Relaxed structures: Ta2NbSiC4

Films of Ta2NbSiC4 with (11-20) faces were cut to different thicknesses. Each has the bulk's composition, and bare surfaces. Indices refer to the conventional cell of the ordered crystal (P3m1). The in-plane lattice was held at the bulk's, and all atoms relaxed.

The (11-20) surface of Ta2NbSiC4 (P3m1), 4.9 Å film, relaxed in r2SCAN:
24
Lattice="11.2061 0 0 0 5.7084 0 0 0 16.2776" pbc="T T F"
C 8.437 1.021 6.4
C 0.015 2.888 6.365
C 5.4 2.682 6.477
Ta 0.825 4.694 6.625
Ta 9.22 2.82 6.724
C 2.778 4.605 6.662
Nb 6.4 0.98 6.791
Si 3.673 3.022 6.889
C 0.032 0.137 8.139
Ta 9.129 0.186 8.139
C 2.843 1.817 8.139
Ta 0.685 2.091 8.139
Nb 6.163 3.676 8.139
C 8.226 4.02 8.139
C 5.232 5.497 8.139
Si 3.385 5.652 8.139
Si 3.673 3.022 9.389
Nb 6.4 0.98 9.486
Ta 9.22 2.82 9.554
C 2.778 4.605 9.615
Ta 0.825 4.694 9.653
C 5.4 2.682 9.801
C 8.437 1.021 9.878
C 0.015 2.888 9.912

The (11-20) surface of Ta2NbSiC4 (P3m1), 4.9 Å film, relaxed in PBEsol:
24
Lattice="11.1719 0 0 0 5.6768 0 0 0 16.2776" pbc="T T F"
C 8.419 1.022 6.395
C 0.014 2.872 6.356
C 5.389 2.643 6.48
Ta 0.811 4.681 6.619
Ta 9.189 2.825 6.73
C 2.764 4.582 6.659
Nb 6.397 0.952 6.798
Si 3.661 2.999 6.884
C 0.041 0.137 8.139
Ta 9.115 0.202 8.139
C 2.825 1.812 8.139
Ta 0.671 2.094 8.139
Nb 6.151 3.634 8.139
C 8.186 4.018 8.139
C 5.217 5.447 8.139
Si 3.364 5.626 8.139
Si 3.661 2.999 9.393
Nb 6.397 0.952 9.48
Ta 9.189 2.825 9.548
C 2.764 4.582 9.619
Ta 0.811 4.681 9.659
C 5.389 2.643 9.797
C 8.419 1.022 9.883
C 0.014 2.872 9.922

The (11-20) surface of Ta2NbSiC4 (P3m1), 6.6 Å film, relaxed in r2SCAN:
32
Lattice="11.2061 0 0 0 5.7084 0 0 0 17.9164" pbc="T T F"
C 8.381 0.981 6.395
C 0.057 2.84 6.374
Ta 0.806 4.665 6.546
C 5.444 2.796 6.584
Ta 9.236 2.767 6.607
Nb 6.33 1.018 6.702
C 2.768 4.552 6.804
Si 3.701 3.006 6.964
C 0.007 0.084 8.028
C 8.367 3.943 7.997
C 5.294 5.578 8.039
Ta 9.101 0.166 8.131
C 2.863 1.827 8.132
Ta 0.702 2.022 8.135
Si 3.428 5.666 8.148
Nb 6.311 3.755 8.239
Nb 6.311 0.901 9.678
Si 3.428 2.812 9.769
Ta 9.101 3.02 9.786
C 2.863 4.681 9.784
Ta 0.702 4.876 9.781
C 8.367 1.089 9.919
C 5.294 2.724 9.878
C 0.007 2.938 9.888
Si 3.701 0.152 10.952
C 2.768 1.698 11.112
Nb 6.33 3.873 11.214
C 5.444 5.65 11.332
Ta 9.236 5.621 11.309
Ta 0.806 1.811 11.37
C 8.381 3.835 11.521
C 0.057 5.694 11.542

The (11-20) surface of Ta2NbSiC4 (P3m1), 6.6 Å film, relaxed in PBEsol:
32
Lattice="11.1719 0 0 0 5.6768 0 0 0 17.9164" pbc="T T F"
C 8.381 0.972 6.384
C 0.058 2.827 6.371
Ta 0.781 4.662 6.53
C 5.449 2.755 6.59
Ta 9.203 2.771 6.604
Nb 6.345 0.987 6.732
C 2.734 4.525 6.806
Si 3.708 2.998 6.989
C 0.009 0.084 8.034
C 8.34 3.932 7.995
C 5.266 5.528 8.043
Ta 9.067 0.176 8.138
C 2.841 1.819 8.136
Ta 0.694 2.019 8.133
Nb 6.298 3.72 8.244
Si 3.401 5.639 8.157
Nb 6.298 0.881 9.672
Si 3.401 2.801 9.759
Ta 9.067 3.014 9.779
C 2.841 4.657 9.781
Ta 0.694 4.858 9.783
C 8.34 1.093 9.921
C 5.266 2.69 9.874
C 0.009 2.923 9.882
Si 3.708 0.159 10.928
C 2.734 1.686 11.11
Nb 6.345 3.826 11.185
C 5.449 5.594 11.326
Ta 9.203 5.61 11.312
Ta 0.781 1.824 11.387
C 8.381 3.811 11.533
C 0.058 5.665 11.545

The (11-20) surface of Ta2NbSiC4 (P3m1), 8.2 Å film, relaxed in r2SCAN:
40
Lattice="11.2061 0 0 0 5.7084 0 0 0 19.5552" pbc="T T F"
C 0.06 2.844 6.304
C 8.327 0.976 6.372
C 5.418 2.815 6.538
Ta 9.236 2.748 6.591
Ta 0.841 4.657 6.577
Nb 6.301 1.02 6.674
C 2.811 4.612 6.813
Si 3.693 3.045 7.002
Ta 0.695 2.003 8.044
C 8.386 3.882 8.032
C 0.028 0.058 8.074
Ta 9.13 0.111 8.063
C 5.373 5.603 8.129
C 2.865 1.839 8.184
Nb 6.299 3.724 8.161
Si 3.468 5.681 8.203
Nb 6.282 0.976 9.778
C 8.369 0.967 9.778
Si 3.421 2.847 9.778
C 5.294 2.825 9.778
C 0.013 2.882 9.778
Ta 9.114 2.897 9.778
Ta 0.748 4.777 9.778
C 2.886 4.761 9.778
C 2.865 1.839 11.371
Nb 6.299 3.724 11.394
C 5.373 5.603 11.427
Si 3.468 5.681 11.353
C 0.028 0.058 11.481
Ta 9.13 0.111 11.492
Ta 0.695 2.003 11.512
C 8.386 3.882 11.524
Si 3.693 3.045 12.553
C 2.811 4.612 12.742
Nb 6.301 1.02 12.881
Ta 9.236 2.748 12.964
C 5.418 2.815 13.017
Ta 0.841 4.657 12.979
C 8.327 0.976 13.183
C 0.06 2.844 13.251

The (11-20) surface of Ta2NbSiC4 (P3m1), 8.2 Å film, relaxed in PBEsol:
40
Lattice="11.1719 0 0 0 5.6768 0 0 0 19.5552" pbc="T T F"
C 8.313 0.983 6.335
C 0.079 2.827 6.313
Ta 0.813 4.657 6.549
Ta 9.218 2.748 6.602
C 5.436 2.792 6.56
Nb 6.315 0.995 6.698
C 2.771 4.57 6.829
Si 3.706 3.025 7.038
C 8.369 3.86 8.041
C 0.014 0.045 8.074
Ta 9.078 0.128 8.057
Ta 0.688 1.984 8.057
C 5.34 5.57 8.137
C 2.843 1.82 8.192
Nb 6.289 3.716 8.181
Si 3.44 5.648 8.214
Nb 6.267 0.949 9.778
C 8.353 0.975 9.778
Si 3.4 2.825 9.778
C 5.281 2.791 9.778
C 0.017 2.88 9.778
Ta 9.087 2.891 9.778
C 2.862 4.718 9.778
Ta 0.741 4.773 9.778
Si 3.44 5.648 11.341
C 2.843 1.82 11.363
Nb 6.289 3.716 11.374
C 5.34 5.57 11.418
C 0.014 0.045 11.481
Ta 9.078 0.128 11.498
Ta 0.688 1.984 11.498
C 8.369 3.86 11.514
Si 3.706 3.025 12.517
C 2.771 4.57 12.726
Nb 6.315 0.995 12.858
Ta 9.218 2.748 12.954
C 5.436 2.792 12.995
Ta 0.813 4.657 13.006
C 8.313 0.983 13.22
C 0.079 2.827 13.242
